Relaxed structures: Pt4In

Films of Pt4In with (001) faces were cut to different thicknesses. Each has the bulk's composition, and bare surfaces. Indices refer to the conventional cell of the ordered crystal (Imma). The in-plane lattice was held at the bulk's, and all atoms relaxed.

The (001) surface of Pt4In (Imma), 6.9 Å film, relaxed in r2SCAN:
10
Lattice="5.5791 0.0001 0 0 4.1681 0 0 0 18.3582" pbc="T T F"
Pt 0.041 2.084 6.574
Pt 2.749 2.084 6.574
In 4.184 0 7.511
Pt 1.395 0 7.941
Pt 0 2.084 9.179
Pt 2.79 2.084 9.179
Pt 4.184 0 10.417
In 1.395 0 10.847
Pt 2.831 2.084 11.784
Pt 5.538 2.084 11.784

The (001) surface of Pt4In (Imma), 6.9 Å film, relaxed in PBEsol:
10
Lattice="5.5473 0.0001 0 0 4.1695 0 0 0 18.3582" pbc="T T F"
Pt 0.041 2.085 6.585
Pt 2.733 2.085 6.585
In 4.16 0 7.541
Pt 1.387 0 7.924
Pt 0 2.085 9.179
Pt 2.774 2.085 9.179
Pt 4.16 0 10.434
In 1.387 0 10.818
Pt 2.814 2.085 11.773
Pt 5.507 2.085 11.773

The (001) surface of Pt4In (Imma), 13.9 Å film, relaxed in r2SCAN:
20
Lattice="5.5791 0.0001 0 0 4.1681 0 0 0 25.2899" pbc="T T F"
Pt 0.027 2.084 6.518
Pt 2.762 2.084 6.518
In 4.184 0 7.558
Pt 1.395 0 7.793
Pt 2.791 2.084 9.155
Pt 5.577 2.084 9.155
Pt 4.184 0 10.504
In 1.395 0 10.636
Pt 2.832 2.084 11.833
Pt 5.536 2.084 11.833
Pt 2.832 0 13.457
Pt 5.536 0 13.457
In 1.395 2.084 14.654
Pt 4.184 2.084 14.785
Pt 2.791 0 16.135
Pt 5.577 0 16.135
Pt 1.395 2.084 17.496
In 4.184 2.084 17.732
Pt 0.028 0 18.772
Pt 2.762 0 18.772

The (001) surface of Pt4In (Imma), 13.9 Å film, relaxed in PBEsol:
20
Lattice="5.5473 0.0001 0 0 4.1695 0 0 0 25.2899" pbc="T T F"
Pt 0.029 2.085 6.574
Pt 2.744 2.085 6.574
In 4.16 0 7.617
Pt 1.387 0 7.829
Pt 2.775 2.085 9.195
Pt 5.546 2.085 9.195
Pt 4.16 0 10.546
In 1.387 0 10.66
Pt 2.819 2.085 11.853
Pt 5.502 2.085 11.853
Pt 2.819 0 13.437
Pt 5.502 0 13.437
In 1.387 2.085 14.629
Pt 4.16 2.085 14.744
Pt 2.775 0 16.095
Pt 5.546 0 16.095
Pt 1.387 2.085 17.461
In 4.16 2.085 17.672
Pt 0.029 0 18.715
Pt 2.745 0 18.715

The (001) surface of Pt4In (Imma), 20.8 Å film, relaxed in r2SCAN:
30
Lattice="5.5791 0.0001 0 0 4.1681 0 0 0 32.2216" pbc="T T F"
Pt 0.029 2.084 6.479
Pt 2.761 2.084 6.479
In 4.184 0 7.513
Pt 1.395 0 7.755
Pt 2.791 2.084 9.113
Pt 5.578 2.084 9.113
Pt 4.184 0 10.457
In 1.395 0 10.596
Pt 2.834 2.084 11.79
Pt 5.534 2.084 11.79
Pt 2.828 0 13.408
Pt 5.54 0 13.408
In 1.395 2.084 14.641
Pt 4.184 2.084 14.702
Pt 0 0 16.111
Pt 2.79 0 16.111
Pt 1.395 2.084 17.52
In 4.184 2.084 17.581
Pt 0.039 0 18.814
Pt 2.751 0 18.814
Pt 0.045 2.084 20.431
Pt 2.745 2.084 20.431
In 4.184 0 21.625
Pt 1.395 0 21.765
Pt 0.001 2.084 23.108
Pt 2.788 2.084 23.108
Pt 4.184 0 24.466
In 1.395 0 24.708
Pt 2.818 2.084 25.743
Pt 5.551 2.084 25.743

The (001) surface of Pt4In (Imma), 20.8 Å film, relaxed in PBEsol:
30
Lattice="5.5473 0.0001 0 0 4.1695 0 0 0 32.2216" pbc="T T F"
Pt 0.03 2.085 6.577
Pt 2.743 2.085 6.577
In 4.16 0 7.616
Pt 1.387 0 7.831
Pt 2.775 2.085 9.196
Pt 5.546 2.085 9.196
Pt 4.16 0 10.541
In 1.387 0 10.662
Pt 2.821 2.085 11.853
Pt 5.5 2.085 11.853
Pt 2.815 0 13.431
Pt 5.506 0 13.431
In 1.387 2.085 14.656
Pt 4.16 2.085 14.699
Pt 0 0 16.111
Pt 2.774 0 16.111
Pt 1.387 2.085 17.523
In 4.16 2.085 17.566
Pt 0.042 0 18.791
Pt 2.732 0 18.791
Pt 0.047 2.085 20.369
Pt 2.727 2.085 20.369
In 4.16 0 21.56
Pt 1.387 0 21.681
Pt 0.001 2.085 23.026
Pt 2.773 2.085 23.026
Pt 4.16 0 24.39
In 1.387 0 24.606
Pt 2.804 2.085 25.644
Pt 5.517 2.085 25.644
